Crystal record: Mg2ScZrAu2Cu2 (P-4m2)

This crystal was modelled from Mg2ScZrAu2Ag2 (P-4m2) by replacing Ag by Cu.

Method
The geometry is from r2SCAN (our DFT code, 500 eV cutoff) under symmetry constraints. Values from PBEsol (our DFT code) and the machine-learned potential PET-OMat-S follow a separate relaxation.

Computing times, on virtual CPUs of a shared AMD EPYC server
Method | k-points | One run
r2SCAN (our DFT code) | 8×8×5 | 81 s on 1 CPU
PBEsol (our DFT code) | 8×8×5 | 49 s on 1 CPU
rSCAN (VASP) | 8×8×5 | not given
HSE06 (our DFT code) | 7×7×4 | 87 s on 4 CPUs
PET-OMat-S | n/a | under 1 s on 1 CPU
One run is the wall time to compute the 8-atom cell from scratch, at fixed geometry with those k-points, plus any analysis of its bands, orbitals and charges, which differs between methods.

The resistivity is only the part that phonons cause in a perfect, ordered crystal, by the Boltzmann equation with harmonic phonons and no thermal expansion. In tests, half of 74 compounds measured 1.1 to 2 times r2SCAN's value, or 1.2 to 2.1 times PBEsol's, in part from their defects. A quarter measured more, carbides often several times as much, and a few about a third less than was computed. Spin-orbit coupling is left out, and can matter with Au: in tests with Ta, W, Re, Ir and Pt, leaving it out put the resistivity 4 to 36% low. The mean over directions is the inverse of the mean conductivity, and is near a polycrystal's value.

Structure
The crystal is tetragonal (P-4m2). Its primitive cell in POSCAR format:
Mg2ScZrAu2Cu2
1.0
4.6347 0 0
0 4.6347 0
0 0 6.4636
Mg Sc Zr Cu Au
2 1 1 2 2
Direct
0.5 0.5 0
0 0 0.5
0 0 0
0.5 0.5 0.5
0 0.5 0.2556
0.5 0 0.7444
0 0.5 0.7487
0.5 0 0.2513

Stability
At 0 K, r2SCAN finds no imaginary vibration in a supercell of 144 atoms.

Properties
Property | r2SCAN | PBEsol | PET-OMat-S
Formation energy (eV/atom) | −0.462 | −0.447 | −0.453
Volume per atom (Å³) | 17.35 | 17.03 | 17.64
Resistivity from phonons at 300 K (mean over directions), in μΩ cm | 30.4 | 30.6 | n/a
Bulk modulus (GPa) | n/a | 108 | 97

It has no band gap in r2SCAN. It has none in HSE06 either.